Crystal record: K2NiGe2O6 (C2221)

The starting structure is that of K2ZnGe2O6 (C2221), with Zn replaced by Ni.

VASP relaxed the atoms and the lattice in PBE+U, with PBE PAW potentials (O, K_sv, Ni_pv, Ge_d), a 520 eV cutoff, Gaussian smearing of 0.05 eV, U = 6.2 eV on Ni d and 4×4×2 k-points along the computed cell's own vectors. r2SCAN was run once at that geometry, with no U, from the same starting spins. The spins are collinear and spin–orbit coupling is left out, so no moment has an orbital part. An atom's moment is the part within a sphere round it, so the atoms' moments needn't add up to the cell's. In a test, such moments on V to Ni lay typically 0.2 to 0.4 μB from measured ordered moments. In a test, a search of spin orders like the one below ended with antiparallel spins for three in four known antiferromagnets, and with parallel ones for seven in eight ferromagnets.

Computing times, on virtual CPUs of a shared server
Method | k-points | Work | Runs | Total CPU time
PBE+U (VASP) | 4×4×2 | 1 cell of 22 atoms, relaxed | 5 | 3.1 h
r2SCAN (VASP) | 4×4×2 | 1 cell of 22 atoms, fixed geometry | 1 | 77 min
A total includes any relaxation, mostly from another method's geometry, and further runs for band edges, spin states, other properties or references, whose cells and meshes can differ.

The PBE+U formation energy is against the pure elements, each relaxed by the same method but with no U on Ni. It includes the fitted corrections of Wang et al. (2021) that the Materials Project uses: −0.687 eV for each O and −2.541 eV for each Ni. In a test on known compounds, such values lay typically 0.05 eV per atom from measured enthalpies, and over 0.18 in one case of ten. It doesn't show whether the crystal is stable against other compounds.

Property | Method and value
Net spin moment of the 22-atom cell | PBE+U gives 4.00 μB, r2SCAN gives 4.00 μB
Formation energy | PBE+U gives −1.964 eV/atom
Volume | PBE+U gives 16.22 Å³ per atom

In PBE+U the state given has parallel spins, and a gap at the computed k-points. Its spins started with sizes of 3 μB on Ni. The crystal was first relaxed from a start with parallel spins, and one other pattern of signs was then tried at that geometry. The first state is the one given. The other had antiparallel spins that cancel, and lay within 1 meV per atom of Ni of it, above or below. So small a difference leaves the true order open. The relaxation kept the symmetry of the atoms and their starting spins. Any distortions of under 0.02 Å were then averaged out.

The crystal is orthorhombic (C2221). Its 22-atom cell in fractional coordinates:
a, b, c = 6.033, 6.033, 10.84 Å; α, β, γ = 90°, 90°, 115.26°
O 0.6255 0.9576 0.3132
O 0.5218 0.7042 0.6222
O 0.7042 0.5218 0.3778
O 0.3745 0.0424 0.8132
O 0.9878 0.9878 0.5
O 0.4782 0.2958 0.1222
O 0.0832 0.9168 0.25
O 0.2958 0.4782 0.8778
O 0.0122 0.0122 0
O 0.9168 0.0832 0.75
O 0.0424 0.3745 0.1868
O 0.9576 0.6255 0.6868
K 0.776 0.4312 0.9218
K 0.5688 0.224 0.5782
K 0.224 0.5688 0.4218
K 0.4312 0.776 0.0782
Ni 0.7095 0.2905 0.25
Ni 0.2905 0.7095 0.75
Ge 0.8339 0.8408 0.3573
Ge 0.1592 0.1661 0.1427
Ge 0.1661 0.1592 0.8573
Ge 0.8408 0.8339 0.6427

Spin moments in μB, in the same order of atoms:
PBE+U: 0.04 0.03 0.03 0.04 0.01 0.03 0.00 0.03 0.01 0.00 0.04 0.04 0.00 0.00 0.00 0.00 1.78 1.78 0.00 0.00 0.00 0.00
r2SCAN: 0.07 0.06 0.06 0.07 0.01 0.06 0.00 0.06 0.01 0.00 0.07 0.07 0.00 0.00 0.00 0.00 1.64 1.64 0.00 0.00 0.00 0.00